Relaxed structures: HfZrSi2O8

In HfZrSi2O8, every Hf atom was replaced by Ti, Ge or Nb. Each began in the structure of HfZrSi2O8, and the atoms and the lattice relaxed within its symmetry.

GeZrSi2O8 (I-4m2), held on the lattice of HfZrSi2O8, relaxed in PBEsol (VASP):
{"group": "I-4m2", "cell": {"a": 6.59, "c": 5.973}, "sites": [["Ge", "2c", 0, 0.5, 0.25], ["O", "8i", 0, 0.1883, 0.3159], ["O", "8i", 0, 0.3185, 0.9389], ["Si", "2b", 0, 0, 0.5], ["Si", "2d", 0, 0.5, 0.75], ["Zr", "2a", 0, 0, 0]]}
